Crystal record: Nb6GeSb (P-4m2)

This crystal was modelled from Nb3Ge (Pm-3n) by making a 2 + 2 superlattice of Ge and Sb (001) planes.

The geometry is from r2SCAN (our DFT code, 500 eV cutoff) under symmetry constraints. Values from the hybrid HSE06 (our DFT code), PBEsol (our DFT code) and the machine-learned potential PET-OMat-S follow a separate relaxation.

Computing times, on virtual CPUs of a shared AMD EPYC server
Method | k-points | One run
r2SCAN (our DFT code) | 6×6×3 | 94 s on 1 CPU
r2SCAN (VASP) | 6×6×3 | not given
PBEsol (our DFT code) | 6×6×3 | 62 s on 1 CPU
LAK (VASP) | 6×6×3 | not given
MS-B86bl (VASP) | 6×6×3 | not given
HSE06 (our DFT code) | 6×6×3 | 1.9 min on 8 CPUs
PET-OMat-S | n/a | under 1 s on 1 CPU
One run is the wall time to compute the 16-atom cell from scratch, at fixed geometry with those k-points, plus any analysis of its bands, orbitals and charges, which differs between methods.

HSE06 tends to make a metal's bands too wide and its moments too large, so a GGA is often nearer to measurement. The density of states is a broadened average over interpolated bands, and can be 20% or more from the value at the Fermi level itself.

Property | Method and value
Formation energy (eV/atom) | r2SCAN gives −0.344, HSE06 gives −0.407, PBEsol gives −0.335, PET-OMat-S gives −0.266
Volume per atom (Å³) | r2SCAN gives 17.74, HSE06 gives 17.52, PBEsol gives 17.30, PET-OMat-S gives 18.07
Bulk modulus (GPa) | PBEsol gives 189, PET-OMat-S gives 160
Density of states within 0.4 eV of E_F (states/eV per atom) | r2SCAN gives 0.88, HSE06 gives 0.67, PBEsol gives 0.93
Shear modulus (GPa) | PBEsol gives 79, PET-OMat-S gives 57
Debye temperature from elasticity (K) | PBEsol gives 381, PET-OMat-S gives 327

It has no band gap in r2SCAN, and the states at the Fermi level are mainly Nb d. It has none in HSE06 either.

At 0 K, PBEsol finds no imaginary vibration at the zone centre.

{"space_group": "P-4m2 (No. 115)", "abc_angstrom": [5.223, 5.223, 10.4], "angles": [90, 90, 90], "sites": [["Sb", "2g", 0, 0.5, 0.1256], ["Ge", "2g", 0.5, 0, 0.375], ["Nb", "4j", 0.2519, 0, 0.1305], ["Nb", "4j", 0, 0.244, 0.3802], ["Nb", "2f", 0.5, 0.5, 0.2546], ["Nb", "1b", 0.5, 0.5, 0], ["Nb", "1c", 0.5, 0.5, 0.5]]}